Relaxed structures: MnC2N2S2

In MnC2N2S2, every Mn atom was replaced by Fe, Ni or Hg. Each began in the structure of MnC2N2S2, and the atoms and the lattice relaxed within its symmetry.

MnC2N2S2 (P-1), spin-polarized, relaxed in rVV10:
{"group": "P-1", "cell": {"a": 3.914, "b": 5.674, "c": 6.031, "alpha": 100.87, "beta": 90.48, "gamma": 110.1}, "sites": [["C", "2i", 0.2446, 0.4897, 0.7776], ["Mn", "1a", 0, 0, 0], ["N", "2i", 0.1376, 0.2873, 0.8285], ["S", "2i", 0.3957, 0.7738, 0.7115]]}

MnC2N2S2 (P-1), spin-polarized, relaxed in r2SCAN+rVV10:
{"group": "P-1", "cell": {"a": 3.856, "b": 5.663, "c": 6.11, "alpha": 102.51, "beta": 90.22, "gamma": 109.84}, "sites": [["C", "2i", 0.2424, 0.4856, 0.7805], ["Mn", "1a", 0, 0, 0], ["N", "2i", 0.1389, 0.2849, 0.8275], ["S", "2i", 0.387, 0.7664, 0.716]]}

FeC2N2S2 (P-1), spin-polarized, relaxed in rVV10:
{"group": "P-1", "cell": {"a": 3.788, "b": 5.55, "c": 5.948, "alpha": 101.15, "beta": 91.04, "gamma": 109.46}, "sites": [["C", "2i", 0.2467, 0.4864, 0.78], ["Fe", "1a", 0, 0, 0], ["N", "2i", 0.1372, 0.282, 0.8338], ["S", "2i", 0.4011, 0.7802, 0.7214]]}

NiC2N2S2 (P-1), spin-polarized, relaxed in rVV10:
{"group": "P-1", "cell": {"a": 3.669, "b": 5.543, "c": 6.077, "alpha": 105.57, "beta": 90.27, "gamma": 109.06}, "sites": [["C", "2i", 0.233, 0.4663, 0.7841], ["N", "2i", 0.1262, 0.2621, 0.8281], ["Ni", "1a", 0, 0, 0], ["S", "2i", 0.3814, 0.7595, 0.7316]]}

NiC2N2S2 (P-1), spin-polarized, relaxed in r2SCAN+rVV10:
{"group": "P-1", "cell": {"a": 3.603, "b": 5.503, "c": 6.082, "alpha": 105.35, "beta": 90.14, "gamma": 108.94}, "sites": [["C", "2i", 0.2353, 0.4709, 0.7872], ["N", "2i", 0.1302, 0.2661, 0.8295], ["Ni", "1a", 0, 0, 0], ["S", "2i", 0.3828, 0.7639, 0.7349]]}

HgC2N2S2 (P-1), held on the lattice of MnC2N2S2, relaxed in rVV10:
{"group": "P-1", "cell": {"a": 3.914, "b": 5.674, "c": 6.03, "alpha": 100.82, "beta": 90.48, "gamma": 110.11}, "sites": [["C", "2i", 0.258, 0.517, 0.7574], ["Hg", "1a", 0, 0, 0], ["N", "2i", 0.1608, 0.3217, 0.8186], ["S", "2i", 0.3943, 0.7911, 0.6731]]}

HgC2N2S2 (P-1), held on the lattice of MnC2N2S2, relaxed in r2SCAN+rVV10:
{"group": "P-1", "cell": {"a": 3.856, "b": 5.662, "c": 6.109, "alpha": 102.46, "beta": 90.22, "gamma": 109.83}, "sites": [["C", "2i", 0.2493, 0.4989, 0.7631], ["Hg", "1a", 0, 0, 0], ["N", "2i", 0.152, 0.3045, 0.82], ["S", "2i", 0.3833, 0.7674, 0.6796]]}
